Relaxed structures: ScBO3

In ScBO3, every O atom was replaced by S or Se. Each began in the structure of ScBO3, and the atoms and the lattice relaxed within its symmetry.

ScBS3 (R-3c), relaxed in PBEsol (VASP):
{"group": "R-3c", "cell": {"a": 5.927, "c": 18.474}, "sites": [["B", "6a", 0, 0, 0.25], ["S", "18e", 0, 0.3057, 0.25], ["Sc", "6b", 0, 0, 0]]}

ScBS3 (R-3c), relaxed in LDA (CP2K):
{"group": "R-3c", "cell": {"a": 5.877, "c": 18.206}, "sites": [["B", "6a", 0, 0, 0.25], ["S", "18e", 0, 0.3071, 0.75], ["Sc", "6b", 0, 0, 0]]}

ScBSe3 (R-3c), relaxed in LDA (CP2K):
{"group": "R-3c", "cell": {"a": 6.213, "c": 19.056}, "sites": [["B", "6a", 0, 0, 0.25], ["Sc", "6b", 0, 0, 0], ["Se", "18e", 0, 0.3119, 0.25]]}
